Trigonal LaY2Fe8Ni from first principles

LaY2Fe8Ni was built from LaY2Ni9 (R-3m) by replacing 88.9% of the Ni by Fe in an ordered pattern.

r2SCAN: meta-GGA DFT (VASP), gave the structure
PBEsol: plane-wave DFT (VASP), relaxed for itself
MACE-MPA-0: machine-learned potential, relaxed for itself

Computing times, on virtual CPUs of a shared Intel Xeon server
Method | k-points | One run
r2SCAN (VASP) | 8×8×8 | not given
PBEsol (VASP) | 8×8×8 | not given
MACE-MPA-0 | n/a | under 1 s on 1 CPU
PBEsol+DMFT (w2dynamics) | 8×8×8 | 19 min on 16 CPUs
One run is the wall time to compute the 12-atom cell from scratch, at fixed geometry with those k-points, plus any analysis of its bands, orbitals and charges, which differs between methods. DMFT's k-points and times are for primitive cells, which can have fewer atoms, and one run covers its bands and all the iterations of its loop.

r2SCAN tends to overstate a metal's moments. The spins were started parallel, and another order may lie lower.

The crystal is trigonal (R3m). Its primitive cell in fractional coordinates:
a, b, c = 5.185, 5.185, 8.767 Å; α, β, γ = 90°, 107.2°, 120°
Fe 0.0002 0.5001 0.5003
Fe 0.3352 0.6676 0.0028
Fe 0.3329 0.4198 0.7527
Fe 0.6662 0.5817 0.2479
Fe 0.3329 0.9131 0.7527
Fe 0.6662 0.0845 0.2479
Fe 0.8396 0.4198 0.7527
Fe 0.1634 0.5817 0.2479
Ni 0.6638 0.3319 0.9957
Y 0.2843 0.1422 0.4265
Y 0.715 0.8575 0.5725
La 0.0002 0.0001 0.0003

At 0 K, MACE-MPA-0 finds no imaginary vibration in a supercell of 48 atoms.

Formation energy (eV/atom): r2SCAN gives 0.018, PBEsol gives −0.031, MACE-MPA-0 gives −0.036
Spin moment per atom (μB): r2SCAN gives 1.48, PBEsol gives 1.27
Volume per atom (Å³): r2SCAN gives 15.98, PBEsol gives 14.73, MACE-MPA-0 gives 15.91
Bulk modulus (GPa): MACE-MPA-0 gives 108

It has no band gap in r2SCAN, and the states at the Fermi level are mainly Fe d. Dynamical mean-field theory (PBEsol+DMFT in w2dynamics; U = 6.6 eV and J = 0.82 eV on Fe d; U = 8.5 eV and J = 0.93 eV on Ni d; no 4f states) describes the paramagnet at 600 K. Such results depend on U and J. The paramagnet is a metal whose quasiparticles are damped, so its mass enhancement is rough. It has a mass enhancement of 3.6 and unscreened d moments of up to 1.9 μB.